Magnetic moments of Eu4PdIn12 (Im-3m)

The starting structure is that of Y4PtGa12 (Im-3m), with Y replaced by Eu, Pt replaced by Pd, and Ga replaced by In.

Method
VASP relaxed the atoms and the lattice in PBE+U, with PBE PAW potentials (Pd, In_d, Eu), a 520 eV cutoff, Gaussian smearing of 0.1 eV, U = 6 eV on Eu f and 4×4×4 k-points along the computed cell's own vectors. The spins are collinear and spin–orbit coupling is left out, so no moment has an orbital part. An atom's moment is the part within a sphere round it, so the atoms' moments needn't add up to the cell's. In a test, a search of spin orders like the one below ended with antiparallel spins for three in four known antiferromagnets, and with parallel ones for seven in eight ferromagnets.

Computing times, on virtual CPUs of a shared Intel Xeon server
Method | k-points | Work | Runs | Total CPU time
PBE+U (VASP) | 4×4×4 | 1 cell of 17 atoms, relaxed | 8 | 33 h
A total includes any relaxation, mostly from another method's geometry, and further runs for band edges, spin states, other properties or references, whose cells and meshes can differ.

The PBE+U formation energy is against the pure elements, each relaxed by the same method, and has no fitted corrections. In a test on known compounds, such values lay typically 0.05 eV per atom from measured enthalpies, and over 0.18 in one case of ten. It doesn't show whether the crystal is stable against other compounds.

Structure
The crystal is cubic (Im-3m). Its 17-atom cell in extended XYZ format, in Å:
17
Lattice="-4.8526 4.8526 4.8526 4.8526 -4.8526 4.8526 4.8526 4.8526 -4.8526" pbc="T T T"
Pd 0 0 0
In 2.742 0 0
In 0 0 6.963
In 0 0 2.742
In 0 2.742 0
In 0 6.963 0
In 6.963 0 0
In 0 2.426 4.853
In 4.853 2.426 0
In 0 4.853 2.426
In 4.853 0 2.426
In 2.426 4.853 0
In 2.426 0 4.853
Eu 2.426 2.426 2.426
Eu 2.426 2.426 -2.426
Eu -2.426 2.426 2.426
Eu 2.426 -2.426 2.426

Spin moments in μB, in the same order of atoms:
PBE+U: 0.00 0.00 0.00 0.00 0.00 0.00 0.00 0.00 0.00 0.00 0.00 0.00 0.00 6.74 6.74 −6.74 −6.74

Results
Property | Method and value
Net spin moment of the 17-atom cell | PBE+U gives 0.00 μB
Formation energy | PBE+U gives −0.404 eV/atom
Volume | PBE+U gives 26.89 Å³ per atom

In PBE+U the state given has antiparallel spins that cancel, and no gap or one of under 0.1 eV. Its spins started with sizes of 7 μB on Eu. The crystal was first relaxed from a start with parallel spins, and two other patterns of signs were then tried at that geometry. The lower lay 8 meV per atom of Eu below the first state, so it was relaxed in its turn and is the one given. The first had parallel spins, with a net moment of 28.57 μB for this cell. So small a difference leaves the true order open. The relaxation kept the symmetry of the atoms and their starting spins. Any distortions of under 0.02 Å were then averaged out.